Mg2Zr3C (Cmmm)

Mg2Zr3C was built from Mg2Sc3C (Cmmm) by replacing Sc by Zr.

r2SCAN: meta-GGA DFT (VASP), gave the structure
PBEsol: plane-wave DFT (Quantum ESPRESSO), relaxed for itself
SevenNet-l3i5: machine-learned potential, relaxed for itself
BEEF-vdW: plane-wave DFT (VASP), relaxed for itself

Computing times, on virtual CPUs of a shared Intel Xeon server
Method | k-points | One run
r2SCAN (VASP) | 9×9×12 | not given
PBEsol (Quantum ESPRESSO) | 9×9×12 | 1.8 min on 8 CPUs
BEEF-vdW (VASP) | 9×9×12 | not given
SevenNet-l3i5 | n/a | under 1 s on 1 CPU
One run is the wall time to compute the 6-atom cell from scratch, at fixed geometry with those k-points, plus any analysis of its bands, orbitals and charges, which differs between methods.

The formation energy's elemental references include diamond-cubic C. BEEF-vdW is a GGA with nonlocal correlation for dispersion forces, fitted with surface chemistry in mind. The density of states is a broadened average over interpolated bands, and can be 20% or more from the value at the Fermi level itself.

Orthorhombic, Cmmm (No. 65), with a = 4.634 Å, b = 15.644 Å, c = 3.328 Å
C 2b (0, 1/2, 0)
Mg 4i (0, 0.1984, 0)
Zr 2a (0, 0, 0), 4j (0, 0.3999, 1/2)

Property | r2SCAN | PBEsol | SevenNet-l3i5 | BEEF-vdW
Formation energy (eV/atom) | −0.367 | −0.318 | −0.322 | −0.304
Volume per atom (Å³) | 20.10 | 19.61 | 20.51 | 20.13
Bulk modulus (GPa) | n/a | n/a | 74 | n/a
Density of states at E_F (states/eV per atom) | 0.59 | 0.66 | n/a | 0.66

It has no band gap in r2SCAN, and the states at the Fermi level are mainly Zr d.

At 0 K, SevenNet-l3i5 finds no imaginary vibration in a supercell of 24 atoms.